Relaxed structures: NiPdGeSi

Biaxial strain was applied to NiPdGeSi in the (100) plane. Positive strain is tensile. Indices refer to the conventional cell of the ordered crystal (Pm). The atoms and the rest of the lattice relaxed, so that the only stress is the imposed one.

NiPdGeSi (Pm), -2% biaxial strain in the (100) plane, relaxed in PBEsol (VASP):
{"group": "Pm", "cell": {"a": 5.58, "b": 3.383, "c": 5.798, "beta": 90.25}, "sites": [["Ge", "1a", 0.3292, 0, 0.3363], ["Ge", "1a", 0.8144, 0, 0.6732], ["Ni", "1a", 0.9953, 0, 0.0559], ["Ni", "1b", 0.503, 0.5, 0.5637], ["Pd", "1a", 0.4854, 0, 0.9361], ["Pd", "1b", 0.0096, 0.5, 0.43], ["Si", "1b", 0.1743, 0.5, 0.8344], ["Si", "1b", 0.6887, 0.5, 0.1704]]}

NiPdGeSi (Pm), -1% biaxial strain in the (100) plane, relaxed in PBEsol (VASP):
{"group": "Pm", "cell": {"a": 5.504, "b": 3.418, "c": 5.857, "beta": 90.26}, "sites": [["Ge", "1a", 0.3298, 0, 0.3364], ["Ge", "1a", 0.8151, 0, 0.6723], ["Ni", "1a", 0.9945, 0, 0.0558], ["Ni", "1b", 0.5026, 0.5, 0.5638], ["Pd", "1a", 0.4862, 0, 0.9373], ["Pd", "1b", 0.0085, 0.5, 0.431], ["Si", "1b", 0.1742, 0.5, 0.8349], ["Si", "1b", 0.689, 0.5, 0.1685]]}

NiPdGeSi (Pm), +1% biaxial strain in the (100) plane, relaxed in PBEsol (VASP):
{"group": "Pm", "cell": {"a": 5.4, "b": 3.487, "c": 5.975, "beta": 90.3}, "sites": [["Ge", "1a", 0.3301, 0, 0.3368], ["Ge", "1a", 0.8139, 0, 0.6703], ["Ni", "1a", 0.9942, 0, 0.055], ["Ni", "1b", 0.5009, 0.5, 0.5639], ["Pd", "1a", 0.4871, 0, 0.9402], ["Pd", "1b", 0.0066, 0.5, 0.4339], ["Si", "1b", 0.1748, 0.5, 0.8357], ["Si", "1b", 0.6924, 0.5, 0.1641]]}

NiPdGeSi (Pm), +2% biaxial strain in the (100) plane, relaxed in PBEsol (VASP):
{"group": "Pm", "cell": {"a": 5.351, "b": 3.521, "c": 6.034, "beta": 90.33}, "sites": [["Ge", "1a", 0.33, 0, 0.3371], ["Ge", "1a", 0.8127, 0, 0.6693], ["Ni", "1a", 0.9942, 0, 0.0543], ["Ni", "1b", 0.4999, 0.5, 0.564], ["Pd", "1a", 0.4875, 0, 0.942], ["Pd", "1b", 0.0056, 0.5, 0.4356], ["Si", "1b", 0.1752, 0.5, 0.836], ["Si", "1b", 0.6949, 0.5, 0.1616]]}

NiPdGeSi (Pm), +2% biaxial strain in the (100) plane, other dimensions held, relaxed in PBEsol (VASP):
{"group": "Pm", "cell": {"a": 5.449, "b": 3.521, "c": 6.034, "beta": 90.28}, "sites": [["Ge", "1a", 0.3278, 0, 0.3368], ["Ge", "1a", 0.8119, 0, 0.6701], ["Ni", "1a", 0.9957, 0, 0.0534], ["Ni", "1b", 0.4989, 0.5, 0.5632], ["Pd", "1a", 0.4887, 0, 0.9422], ["Pd", "1b", 0.0049, 0.5, 0.4354], ["Si", "1b", 0.1771, 0.5, 0.8355], ["Si", "1b", 0.695, 0.5, 0.1634]]}
